HfTaPtSe6 (Cm)

The starting structure is that of HfSe2 (P-3m1), with 1/3 of the Hf replaced by Pt and 1/3 of the Hf replaced by Ta in one ordered arrangement.

How was it computed?
PBE+D3(BJ): plane-wave DFT (VASP), gave the structure

Computing times, on virtual CPUs of a shared server
Method | k-points | One run
PBE+D3(BJ) (VASP) | 8×5×8 | 2.9 min on 2 CPUs
r2SCAN+rVV10 (VASP) | 8×5×8 | 16 min on 2 CPUs
One run is the wall time to compute the 9-atom cell from scratch, at fixed geometry with those k-points, plus any analysis of its bands, orbitals and charges, which differs between methods.

The density of states is a broadened average over interpolated bands, and can be 20% or more from the value at the Fermi level itself. The k-mesh alone can make changes of about 3% in the density of states, so its trend here is hardly resolved.

Where are the atoms?
Monoclinic, Cm (No. 8), with a = 18.437 Å, b = 3.635 Å, c = 5.985 Å, β = 90.1°
Se 2a (0.4473, 0, 0.267), 2a (0.8895, 0, 0.717), 2a (0.7793, 0, 0.273), 2a (0.2176, 0, 0.724), 2a (0.1082, 0, 0.244), 2a (0.5517, 0, 0.776)
Hf 2a (0.3387, 0, 0.992)
Ta 2a (0.6748, 0, 0.998)
Pt 2a (0.9931, 0, 0.007)

What does the calculation predict?
Formation energy (eV/atom): PBE+D3(BJ) gives −0.753
Volume per atom (Å³): PBE+D3(BJ) gives 22.28
Density of states at E_F (states/eV per atom): PBE+D3(BJ) gives 0.42

It has no band gap in PBE+D3(BJ), and the states at the Fermi level are mainly Ta d and Se p. With 11×7×11 k-points in place of 8×5×8, PBE+D3(BJ) gives a density of states at E_F of 0.46 states/eV per atom.